Relaxed structures: W5Mo7

Films of W5Mo7 with (100) faces were cut to different thicknesses. Each has the bulk's composition, and bare surfaces. Indices refer to the conventional cell of the ordered crystal (C2/m). On the cubic axes of the simpler crystal in which Mo and W aren't told apart, (100) is of the type {110}. The in-plane lattice was held at the bulk's, and all atoms relaxed.

W5Mo7 (C2/m), relaxed in PBEsol:
{"group": "C2/m", "cell": {"a": 13.321, "b": 3.142, "c": 8.873, "beta": 90.01}, "sites": [["Mo", "2c", 0, 0, 0.5], ["Mo", "4i", 0, 0.5, 0.75], ["Mo", "4i", 0.1666, 0, 0.7503], ["Mo", "4i", 0.1666, 0.5, 0.9998], ["W", "2a", 0, 0, 0], ["W", "4i", 0.1665, 0.5, 0.5004], ["W", "4i", 0.1666, 0, 0.2495]]}

The (100) surface of W5Mo7 (C2/m), 6.7 Å film, relaxed in r2SCAN:
12
Lattice="3.1605 0 0 0 8.9236 0 0 0 17.4394" pbc="T T F"
Mo 1.58 2.242 6.561
W 0 4.47 6.555
W 1.58 6.689 6.588
Mo 0 8.908 6.561
Mo 0 2.232 8.697
Mo 1.58 4.46 8.72
Mo 0 6.688 8.742
W 1.58 8.922 8.72
Mo 0 0.012 10.879
W 1.58 2.231 10.851
W 0 4.45 10.884
Mo 1.58 6.678 10.878

The (100) surface of W5Mo7 (C2/m), 6.7 Å film, relaxed in PBEsol:
12
Lattice="3.1425 0 0 0 8.8732 0 0 0 17.4394" pbc="T T F"
Mo 1.571 2.227 6.578
W 0 4.441 6.565
W 1.571 6.652 6.598
Mo 0 8.861 6.575
Mo 0 2.221 8.699
Mo 1.571 4.435 8.72
Mo 0 6.649 8.74
W 1.571 8.872 8.72
W 1.571 2.218 10.841
Mo 0 0.008 10.864
W 0 4.429 10.874
Mo 1.571 6.643 10.861

The (100) surface of W5Mo7 (C2/m), 13.3 Å film, relaxed in r2SCAN:
24
Lattice="3.1605 0 0 0 8.9236 0 0 0 24.1" pbc="T T F"
W 0 4.465 6.55
Mo 0 8.912 6.546
Mo 1.58 2.246 6.552
W 1.58 6.682 6.572
W 1.58 0 8.68
Mo 0 2.23 8.68
Mo 1.58 4.459 8.697
Mo 0 6.69 8.699
W 1.58 2.225 10.929
W 0 4.461 10.93
Mo 1.58 6.692 10.932
Mo 0 8.922 10.929
Mo 0 2.226 13.168
W 1.58 4.458 13.17
W 0 6.693 13.171
Mo 1.58 8.92 13.171
Mo 1.58 2.229 15.401
Mo 0 4.46 15.403
Mo 1.58 6.688 15.42
W 0 8.918 15.42
W 0 2.237 17.528
Mo 0 6.673 17.548
Mo 1.58 0.006 17.554
W 1.58 4.453 17.55

The (100) surface of W5Mo7 (C2/m), 13.3 Å film, relaxed in PBEsol:
24
Lattice="3.1425 0 0 0 8.8732 0 0 0 24.1" pbc="T T F"
Mo 1.571 2.23 6.591
W 0 4.437 6.581
W 1.571 6.646 6.603
Mo 0 8.865 6.582
W 1.571 0 8.703
Mo 0 2.218 8.702
Mo 1.571 4.434 8.716
Mo 0 6.652 8.719
W 1.571 2.212 10.935
W 0 4.436 10.935
Mo 1.571 6.655 10.937
Mo 0 8.871 10.936
Mo 0 2.213 13.163
W 1.571 4.432 13.165
W 0 6.656 13.165
Mo 1.571 8.871 13.164
Mo 1.571 2.216 15.381
Mo 0 4.434 15.384
Mo 1.571 6.651 15.398
W 0 8.869 15.397
Mo 1.571 0.003 17.518
W 0 2.222 17.497
W 1.571 4.431 17.519
Mo 0 6.638 17.509

The (100) surface of W5Mo7 (C2/m), 20.0 Å film, relaxed in r2SCAN:
36
Lattice="3.1605 0 0 0 8.9236 0 0 0 30.7607" pbc="T T F"
Mo 1.58 2.244 6.525
W 0 4.465 6.528
W 1.58 6.683 6.545
Mo 0 8.912 6.52
W 1.58 0.001 8.659
Mo 0 2.23 8.66
Mo 1.58 4.458 8.675
Mo 0 6.69 8.678
W 1.58 2.225 10.911
W 0 4.461 10.913
Mo 1.58 6.693 10.914
Mo 0 8.921 10.909
Mo 0 2.226 13.147
W 0 6.693 13.15
Mo 1.58 8.922 13.149
W 1.58 4.455 13.15
Mo 1.58 2.228 15.379
Mo 0 4.458 15.38
Mo 1.58 6.688 15.381
W 0 8.92 15.38
W 0 2.223 17.611
W 1.58 4.461 17.61
Mo 0 6.691 17.613
Mo 1.58 8.918 17.612
Mo 1.58 2.224 19.847
W 0 4.456 19.847
W 1.58 6.692 19.85
Mo 0 8.919 19.852
Mo 0 2.227 22.083
Mo 1.58 4.458 22.086
Mo 0 6.687 22.1
W 1.58 8.916 22.102
Mo 0 0.005 24.24
W 1.58 2.234 24.216
W 0 4.452 24.233
Mo 1.58 6.672 24.236

The (100) surface of W5Mo7 (C2/m), 20.0 Å film, relaxed in PBEsol:
36
Lattice="3.1425 0 0 0 8.8732 0 0 0 30.7607" pbc="T T F"
Mo 1.571 2.23 6.582
W 0 4.438 6.576
W 1.571 6.646 6.593
Mo 0 8.863 6.575
W 1.571 0 8.703
Mo 0 2.217 8.703
Mo 1.571 4.434 8.714
Mo 0 6.652 8.718
W 1.571 2.211 10.937
W 0 4.437 10.939
Mo 1.571 6.655 10.939
Mo 0 8.87 10.936
Mo 0 2.212 13.161
W 1.571 4.43 13.164
W 0 6.657 13.163
Mo 1.571 8.871 13.162
Mo 1.571 2.215 15.379
Mo 0 4.433 15.38
Mo 1.571 6.652 15.382
W 0 8.87 15.38
W 0 2.209 17.598
W 1.571 4.436 17.596
Mo 0 6.655 17.6
Mo 1.571 8.868 17.599
Mo 1.571 2.211 19.822
W 0 4.43 19.822
W 1.571 6.655 19.823
Mo 0 8.87 19.825
Mo 0 2.215 22.043
Mo 1.571 4.433 22.046
Mo 0 6.65 22.058
W 1.571 8.867 22.058
Mo 0 0.003 24.185
W 1.571 2.221 24.167
W 0 4.428 24.185
Mo 1.571 6.636 24.178
